Monoclinic Pr3Mn4PbO12 from first principles

The starting structure is Materials Project mp-1220019.

VASP relaxed the atoms and the lattice in PBE+U, with PBE PAW potentials (O, Mn_pv, Pr_3, Pb_d), a 520 eV cutoff, Gaussian smearing of 0.05 eV, U = 3.9 eV on Mn d and 4×3×4 k-points along the computed cell's own vectors. r2SCAN was run once at that geometry, with no U, from the same starting spins. The spins are collinear and spin–orbit coupling is left out, so no moment has an orbital part. An atom's moment is the part within a sphere round it, so the atoms' moments needn't add up to the cell's. In a test, such moments on V to Ni lay typically 0.2 to 0.4 μB from measured ordered moments. In a test, a search of spin orders like the one below ended with antiparallel spins for three in four known antiferromagnets, and with parallel ones for seven in eight ferromagnets.

Computing times, on virtual CPUs of a shared server
Method | k-points | Work | Runs | Total CPU time
PBE+U (VASP) | 4×3×4 | 1 cell of 20 atoms, relaxed | 9 | 3.9 h
r2SCAN (VASP) | 4×3×4 | 1 cell of 20 atoms, fixed geometry | 1 | 54 min
A total includes any relaxation, mostly from another method's geometry, and further runs for band edges, spin states, other properties or references, whose cells and meshes can differ.

The 4f electrons of Pr are frozen in the core, as in Pr³⁺, so no computed moment includes theirs. By Hund's rules the free ion has 3.2 μB, from spin and orbit together, and a crystal's field can lower that. In a metal, r2SCAN tends to overstate moments. The PBE+U formation energy is against the pure elements, each relaxed by the same method but with no U on Mn. It includes the fitted corrections of Wang et al. (2021) that the Materials Project uses: −0.687 eV for each O and −1.668 eV for each Mn. In a test on known compounds, such values lay typically 0.05 eV per atom from measured enthalpies, and over 0.18 in one case of ten. It doesn't show whether the crystal is stable against other compounds.

The crystal is monoclinic (Pm). Its 20-atom cell in POSCAR format:
Pr3Mn4PbO12
1.0
5.582 0 0.0296
0 7.8038 0
-0.0545 0 5.6126
O Mn Pr Pb
12 4 3 1
Direct
0.2225 0.295 0.7787
0.2749 0.7013 0.2775
0.793 0.7819 0.2072
0.7293 0.2217 0.7277
0.793 0.2181 0.2072
0.7293 0.7783 0.7277
0.2225 0.705 0.7787
0.2749 0.2987 0.2775
0.4213 0 0.0026
0.0597 0 0.5234
0.5721 0.5 0.9866
0.9199 0.5 0.4813
0.9994 0.2505 0.4981
0.4997 0.7503 0.0039
0.9994 0.7495 0.4981
0.4997 0.2497 0.0039
0.9898 0 0.9618
0.4891 0.5 0.5407
0.0037 0.5 0.0349
0.5067 0 0.4824

Spin moments in μB, without the 4f electrons of Pr, in the same order of atoms:
PBE+U: −0.05 −0.05 −0.06 −0.06 −0.06 −0.06 −0.05 −0.05 −0.06 −0.06 −0.07 −0.07 3.81 3.84 3.81 3.84 0.02 0.02 0.02 0.01
r2SCAN: 0.00 0.01 0.00 0.00 0.00 0.00 0.00 0.01 0.01 0.01 −0.01 −0.01 3.60 3.63 3.60 3.63 0.02 0.01 0.01 0.00

Net spin moment of the 20-atom cell, without the 4f electrons of Pr: PBE+U gives 15.00 μB, r2SCAN gives 15.00 μB
Formation energy: PBE+U gives −2.638 eV/atom
Volume: PBE+U gives 12.23 Å³ per atom

In PBE+U the state given has parallel spins, and no gap or one of under 0.1 eV. Its spins started with sizes of 5 μB on Mn. The crystal was first relaxed from a start with parallel spins, and two other patterns of signs were then tried at that geometry. The first state is the one given. The nearest other had antiparallel spins that cancel, and lay 97 meV per atom of Mn above it. An order that wasn't tried may lie lower. The relaxation kept the symmetry of the atoms and their starting spins. Any distortions of under 0.02 Å were then averaged out.